Crystal record: Al5SbP3As (P1)

This crystal was built from Al5P4As (I-4; itself made from AlP by substitution) by replacing 25% of the P by Sb in an ordered pattern.

Method
The geometry is from PBE (VASP, 370 eV cutoff). Single-point runs followed with the hybrid HSE06@PBE (GPAW). Values from the machine-learned potential MACE-MPA-0 follow a separate relaxation.

Computing times, on virtual CPUs of a shared server
Method | k-points | One run
PBE (VASP) | 5×5×5 | not given
r2SCAN (VASP) | 5×5×5 | not given
HSE06@PBE (GPAW) | 3×3×3 | 2.9 min on 2 CPUs
MACE-MPA-0 | n/a | under 1 s on 1 CPU
One run is the wall time to compute the 10-atom cell from scratch, at fixed geometry with those k-points, plus any analysis of its bands, orbitals and charges, which differs between methods.

The HSE06@PBE k-mesh misses a band edge, which was reached by a step of 0.35 eV along the PBE bands. The formation energy's elemental references include orthorhombic P.

Structure
data_Al5SbP3As
_symmetry_space_group_name_H-M 'P1'
_symmetry_Int_Tables_number 1
_cell_length_a 5.691
_cell_length_b 6.957
_cell_length_c 6.967
_cell_angle_alpha 80.33
_cell_angle_beta 65.9
_cell_angle_gamma 65.86
loop_
_atom_site_label
_atom_site_fract_x
_atom_site_fract_y
_atom_site_fract_z
Al1 0.9736 0.7146 0.904
Al2 0.3827 0.0804 0.6863
Al3 0.734 0.506 0.4785
Al4 0.1401 0.8981 0.3069
Al5 0.5204 0.301 0.1242
Sb1 0.8996 0.4018 0.7986
P1 0.303 0.8027 0.5919
P2 0.7035 0.1959 0.3963
P3 0.0928 0.6051 0.2075
As1 0.5003 0.9945 0.0057

Stability
At 0 K, MACE-MPA-0 finds no imaginary vibration in a supercell of 80 atoms. Its PBE energy of mixing from Al5P4As and Al5Sb4As in the I-4 structure is +23 meV/atom.

Properties
Method | Band gap (eV) | Formation energy (eV/atom) | Volume per atom (Å³) | Bulk modulus (GPa)
PBE | 1.37 | −0.482 | 22.98 | n/a
HSE06@PBE | 2.02 | n/a | n/a | n/a
MACE-MPA-0 | n/a | −0.487 | 22.69 | 85

In PBE the gap is indirect; the valence edge is mainly P p, Sb p and As p.